Crystal record: Pb3ZnS2Se2 (R3m)

Pb3ZnS2Se2 was built from Pb3CdS2Se2 (R3m; itself made from Pb3CdSe4 by substitution) by replacing Cd by Zn.

Structure relaxed by HSE06 in our DFT code. Relaxed separately: r2SCAN (our DFT code) and r2SCAN+SOC (our DFT code).

Computing times, on virtual CPUs of a shared AMD EPYC server
Method | k-points | One run
HSE06 (our DFT code) | 4×4×4 | 73 s on 2 CPUs
r2SCAN (our DFT code) | 7×7×7 | 86 s on 1 CPU
TASK (VASP) | 7×7×7 | not given
r2SCAN+SOC (our DFT code) | 7×7×7 | 2 min on 2 CPUs
HISS (our DFT code) | 4×4×4 | 95 s on 2 CPUs
One run is the wall time to compute the 8-atom cell from scratch, at fixed geometry with those k-points, plus any analysis of its bands, orbitals and charges, which differs between methods. Semilocal runs correct the energies, forces and stresses of HSE06 (our DFT code) and HISS (our DFT code) for a coarse k-mesh, and a single run's time leaves them out.

A machine-learned potential finds that this structure, once disturbed, distorts and gains at least 73 meV per atom. The formation energy's elemental references include the S8 molecule. The HSE06 k-mesh is coarse, which can put its gap about 0.05 eV off.

The crystal is trigonal (R3m). Its primitive cell in extended XYZ format, in Å:
8
Lattice="-2.0616 3.5708 0 -4.1232 0 0 2.0616 -1.1903 14.168" pbc="T T T"
S -2.062 1.19 12.491
S -4.123 2.381 8.85
Se 0 0 5.112
Se -2.062 1.19 1.122
Zn 0 0 0.189
Pb 0 0 10.994
Pb -2.062 1.19 7.361
Pb -4.123 2.381 3.469

Band gap (eV): HSE06 gives 1.05, r2SCAN gives 0.81, r2SCAN+SOC gives 0.59
Formation energy (eV/atom): HSE06 gives −0.544, r2SCAN gives −0.615, r2SCAN+SOC gives −0.535
Volume per atom (Å³): HSE06 gives 26.07, r2SCAN gives 26.02, r2SCAN+SOC gives 26.54
Harmonic-mean electron mass (m_e): r2SCAN gives 0.274, r2SCAN+SOC gives 0.319

In HSE06 the gap is indirect. Local-orbital LDA in the program CP2K disagrees on the band gap, giving 0.00 eV. PBEsol in our DFT code disagrees on the band gap, giving 0.08 eV. mBJ in the program VASP has no result, as it failed a test of convergence.

At 0 K, HSE06 finds it unstable, with imaginary vibration at the zone centre (down to 30i cm⁻¹).